Tetragonal VWMoMn from first principles

VWMoMn was modelled from VWMoMn (F-43m) by rearranging the V and W atoms into a pattern of space group P42/mmc.

We optimised the atoms and lattice with plane-wave r2SCAN in VASP, keeping the symmetry. For comparison we relaxed it with PBEsol (VASP) and the machine-learned potential MACE-MPA-0.

Computing times, on virtual CPUs of a shared AMD EPYC server
Method | k-points | One run
r2SCAN (VASP) | 9×9×6 | not given
r2SCAN (GPAW) | 9×9×6 | 4.6 min on 8 CPUs
PBEsol (VASP) | 9×9×6 | not given
r2SCAN-L (VASP) | 9×9×6 | not given
MACE-MPA-0 | n/a | under 1 s on 1 CPU
One run is the wall time to compute the 8-atom cell from scratch, at fixed geometry with those k-points, plus any analysis of its bands, orbitals and charges, which differs between methods.

The properties listed below are for a state with no moment on Mn. The formation energy's elemental references include antiferromagnetic fcc Mn. The density of states is a broadened average over interpolated bands, and can be 20% or more from the value at the Fermi level itself. The k-mesh alone can make changes of about 3% in the density of states, so its trend here is hardly resolved.

Property | Method and value
Formation energy (eV/atom) | r2SCAN gives 0.029, PBEsol gives −0.075, MACE-MPA-0 gives −0.072
Volume per atom (Å³) | r2SCAN gives 13.87, PBEsol gives 13.61, MACE-MPA-0 gives 14.33
Bulk modulus (GPa) | MACE-MPA-0 gives 269
Density of states at E_F (states/eV per atom) | r2SCAN gives 0.37, PBEsol gives 0.48

It has no band gap in r2SCAN.

At 0 K, MACE-MPA-0 finds no imaginary vibration in a supercell of 64 atoms. In r2SCAN it is unstable against its elements.

{"space_group": "P42/mmc (No. 131)", "abc_angstrom": [4.279, 4.279, 6.062], "angles": [90, 90, 90], "sites": [["V", "2e", 0, 0, 0.25], ["W", "2f", 0.5, 0.5, 0.25], ["Mn", "2d", 0.5, 0, 0], ["Mo", "2c", 0, 0.5, 0]]}